Crystal record: TaCo4 (I4/m)

This crystal was derived from TaNi4 (I4/m) by replacing Ni by Co.

How was it computed?
The geometry is from r2SCAN (VASP, 450 eV cutoff) under symmetry constraints. Values from PBEsol (VASP), the machine-learned potential MACE-MPA-0 and SOGGA11 (VASP) follow a separate relaxation.

Computing times, on virtual CPUs of a shared Intel Xeon server
Method | k-points | One run
r2SCAN (VASP) | 13×13×13 | 5.5 min on 16 CPUs
PBEsol (VASP) | 13×13×13 | 3.7 min on 4 CPUs
SOGGA11 (VASP) | 13×13×13 | 4.3 min on 4 CPUs
MACE-MPA-0 | n/a | under 1 s on 1 CPU
One run is the wall time to compute the 5-atom cell from scratch, at fixed geometry with those k-points, plus any analysis of its bands, orbitals and charges, which differs between methods.

r2SCAN tends to overstate a metal's moments. SOGGA11 is a GGA of the Minnesota family, which keeps the gradient expansion to second order and was otherwise fitted to molecules. The density of states is a broadened average over interpolated bands, and can be 20% or more from the value at the Fermi level itself. Bulk TaCo4 was computed with parallel spins. At its relaxed geometry under PBEsol, the lower of two antiparallel starts ends within 15 meV per magnetic atom, so the true order is left open. That test may not hold for r2SCAN, which finds much larger moments.

Where are the atoms?
Tetragonal, I4/m (No. 87), with a = 5.641 Å, c = 3.820 Å
Co 8h (0.194, 0.419, 0)
Ta 2a (0, 0, 0)

What does the calculation predict?
Property | r2SCAN | PBEsol | MACE-MPA-0 | SOGGA11
Formation energy (eV/atom) | −0.035 | −0.093 | −0.074 | −0.092
Spin moment per atom (μB) | 1.15 | 0.66 | n/a | 0.79
Volume per atom (Å³) | 12.16 | 11.48 | 12.05 | 12.49
Bulk modulus (GPa) | n/a | n/a | 212 | n/a
Density of states at E_F (states/eV per atom) | 0.80 | 1.34 | n/a | 1.50

It has no band gap in r2SCAN, and the states at the Fermi level are mainly Co d.

What is known of its stability?
At 0 K, MACE-MPA-0 finds no imaginary vibration in a supercell of 40 atoms.